Computed properties of GeYSbSe4 (I-4m2)

This crystal was built from GeBiSbTe4 (I-4m2; itself made from GeSb2Te4 by substitution) by replacing Te by Se, then replacing Bi by Y.

VASP relaxed the cell in LDA, with PBE PAW potentials (Ge_d, Se, Y_sv, Sb), a 500 eV cutoff, Gaussian smearing of 0.1 eV. A copy was also relaxed with the machine-learned potential PET-OMat-S.

Computing times, on virtual CPUs of a shared server
Method | k-points | One run
LDA (VASP) | 9×9×9 | 3.8 min on 2 CPUs
PET-OMat-S | n/a | under 1 s on 1 CPU
One run is the wall time to compute the 7-atom cell from scratch, at fixed geometry with those k-points, plus any analysis of its bands, orbitals and charges, which differs between methods.

A machine-learned potential finds that this structure, once disturbed, distorts and gains at least 16 meV per atom.

Method | Formation energy (eV/atom) | Volume per atom (Å³)
LDA | −0.745 | 25.14
PET-OMat-S | −0.737 | 26.88

It has no band gap in LDA.

At 0 K, PET-OMat-S finds it unstable, with imaginary vibration at the zone centre (down to 107i cm⁻¹).

The crystal is tetragonal (I-4m2). Its primitive cell in JSON:
{"lattice_angstrom": [[-2.8093, 2.8093, 5.5737], [2.8093, -2.8093, 5.5737], [2.8093, 2.8093, -5.5737]], "species": ["Ge", "Sb", "Se", "Se", "Se", "Se", "Y"], "fractional": [[0.0, 0.0, 0.0], [0.25, 0.75, 0.5], [0.5044, 0.0044, 0.5], [0.2497, 0.2497, 0.0], [0.9956, 0.4956, 0.5], [0.7503, 0.7503, 0.0], [0.5, 0.5, 0.0]]}

Y has 6 Se at 2.79 to 2.81 Å; Ge has 6 Se at 2.78 to 2.81 Å; Sb has 6 Se at 2.81 to 2.84 Å.